Relaxed structures: BeZnS2

A uniaxial stress strained BeZnS2 along [100]. Positive strain is tensile. Indices refer to the conventional cell of the ordered crystal (P-4m2). On the cubic axes of the simpler crystal in which Be and Zn aren't told apart, [100] is of the type <110>. The atoms and the rest of the lattice relaxed, so that the only stress is the imposed one.

BeZnS2 (P-4m2), -1.2% uniaxial strain along [100], relaxed in PBEsol (VASP):
{"group": "Pmm2", "cell": {"a": 3.545, "b": 3.589, "c": 5.186}, "sites": [["Be", "1d", 0.5, 0.5, 0.4994], ["S", "1b", 0, 0.5, 0.7229], ["S", "1c", 0.5, 0, 0.279], ["Zn", "1a", 0, 0, 0.9988]]}

BeZnS2 (P-4m2), -1.2% uniaxial strain along [100], relaxed in LDA (GPAW):
{"group": "Pmm2", "cell": {"a": 3.512, "b": 3.555, "c": 5.126}, "sites": [["Be", "1d", 0.5, 0.5, 0.4993], ["S", "1b", 0, 0.5, 0.7245], ["S", "1c", 0.5, 0, 0.2774], ["Zn", "1a", 0, 0, 0.9988]]}

BeZnS2 (P-4m2), -2.4% uniaxial strain along [100], relaxed in PBEsol (VASP):
{"group": "Pmm2", "cell": {"a": 3.502, "b": 3.59, "c": 5.216}, "sites": [["Be", "1d", 0.5, 0.5, 0.4987], ["S", "1b", 0, 0.5, 0.7238], ["S", "1c", 0.5, 0, 0.2799], ["Zn", "1a", 0, 0, 0.9976]]}

BeZnS2 (P-4m2), -2.4% uniaxial strain along [100], relaxed in LDA (GPAW):
{"group": "Pmm2", "cell": {"a": 3.469, "b": 3.556, "c": 5.156}, "sites": [["Be", "1d", 0.5, 0.5, 0.4986], ["S", "1b", 0, 0.5, 0.7254], ["S", "1c", 0.5, 0, 0.2784], ["Zn", "1a", 0, 0, 0.9975]]}

BeZnS2 (P-4m2), -3.6% uniaxial strain along [100], relaxed in PBEsol (VASP):
{"group": "Pmm2", "cell": {"a": 3.459, "b": 3.591, "c": 5.246}, "sites": [["Be", "1d", 0.5, 0.5, 0.498], ["S", "1b", 0, 0.5, 0.7247], ["S", "1c", 0.5, 0, 0.281], ["Zn", "1a", 0, 0, 0.9963]]}

BeZnS2 (P-4m2), -3.6% uniaxial strain along [100], relaxed in LDA (GPAW):
{"group": "Pmm2", "cell": {"a": 3.427, "b": 3.557, "c": 5.185}, "sites": [["Be", "1d", 0.5, 0.5, 0.4979], ["S", "1b", 0, 0.5, 0.7264], ["S", "1c", 0.5, 0, 0.2795], ["Zn", "1a", 0, 0, 0.9962]]}

BeZnS2 (P-4m2), -3.6% uniaxial strain along [100], other dimensions held, relaxed in PBEsol (VASP):
{"group": "Pmm2", "cell": {"a": 3.459, "b": 3.588, "c": 5.156}, "sites": [["Be", "1d", 0.5, 0.5, 0.4978], ["S", "1b", 0, 0.5, 0.7244], ["S", "1c", 0.5, 0, 0.2816], ["Zn", "1a", 0, 0, 0.9962]]}

BeZnS2 (P-4m2), -3.6% uniaxial strain along [100], other dimensions held, relaxed in LDA (GPAW):
{"group": "Pmm2", "cell": {"a": 3.427, "b": 3.555, "c": 5.095}, "sites": [["Be", "1d", 0.5, 0.5, 0.4978], ["S", "1b", 0, 0.5, 0.726], ["S", "1c", 0.5, 0, 0.2801], ["Zn", "1a", 0, 0, 0.9961]]}
